Relaxed structures: MnCo3Al2

Films of MnCo3Al2 with (101) faces were cut to different thicknesses. Each has the bulk's composition, and bare surfaces. Indices refer to the conventional cell of the ordered crystal (P4/mmm). On the cubic axes of the simpler crystal in which Al and Mn aren't told apart, (101) is of the type {310}. The in-plane lattice was held at the bulk's, and all atoms relaxed.

The (101) surface of MnCo3Al2 (P4/mmm), 5.4 Å film, spin-polarized, relaxed in PBEsol:
12
Lattice="8.8912 0 0 0 2.825 0 0 0 17.4933" pbc="T T F"
Al 5.297 0 6.591
Co 0.988 1.412 6.629
Mn 8.099 0 7.35
Co 3.526 1.412 7.344
Co 6.298 1.412 8.269
Al 1.791 0 8.367
Al 4.405 0 9.126
Co 8.79 1.412 9.224
Mn 6.988 0 10.144
Co 2.67 1.412 10.149
Al 0.899 0 10.902
Co 5.208 1.412 10.864

The (101) surface of MnCo3Al2 (P4/mmm), 5.4 Å film, spin-polarized, relaxed in r2SCAN (doubtful):
12
Lattice="8.9497 0 0 0 2.8525 0 0 0 17.4933" pbc="T T F"
Co 1.254 1.426 6.479
Al 5.329 0 6.577
Mn 8.146 0 7.337
Co 3.467 1.426 7.3
Co 6.294 1.426 8.246
Al 1.781 0 8.402
Al 4.456 0 9.091
Co 8.892 1.426 9.248
Mn 7.04 0 10.156
Co 2.77 1.426 10.194
Al 0.907 0 10.916
Co 4.982 1.426 11.014

The (101) surface of MnCo3Al2 (P4/mmm), 8.0 Å film, spin-polarized, relaxed in PBEsol:
18
Lattice="8.8912 0 0 0 2.825 0 0 0 20.1723" pbc="T T F"
Al 5.276 0 6.609
Co 0.981 1.412 6.575
Mn 8.089 0 7.315
Co 3.542 1.412 7.419
Al 1.777 0 8.311
Co 6.301 1.412 8.276
Al 4.458 0 9.194
Co 8.831 1.412 9.178
Mn 7.094 0 10.086
Co 2.649 1.412 10.086
Al 0.839 0 10.978
Co 5.357 1.412 10.994
Al 3.52 0 11.861
Co 7.888 1.412 11.897
Co 1.756 1.412 12.753
Mn 6.099 0 12.858
Al 0.021 0 13.563
Co 4.316 1.412 13.597

The (101) surface of MnCo3Al2 (P4/mmm), 10.7 Å film, spin-polarized, relaxed in PBEsol:
24
Lattice="8.8912 0 0 0 2.825 0 0 0 22.8513" pbc="T T F"
Al 5.27 0 6.604
Co 1.002 1.412 6.582
Mn 8.096 0 7.298
Co 3.54 1.412 7.426
Al 1.789 0 8.326
Co 6.301 1.412 8.262
Al 4.461 0 9.193
Co 8.84 1.412 9.156
Mn 7.105 0 10.06
Co 2.661 1.412 10.117
Al 0.834 0 10.957
Co 5.372 1.412 10.989
Al 3.565 0 11.894
Co 7.918 1.412 11.862
Co 1.738 1.412 12.735
Mn 6.186 0 12.791
Al 8.83 0 13.658
Co 4.45 1.412 13.695
Al 2.61 0 14.526
Co 6.989 1.412 14.589
Co 0.859 1.412 15.425
Mn 5.194 0 15.554
Al 8.021 0 16.248
Co 3.397 1.412 16.269
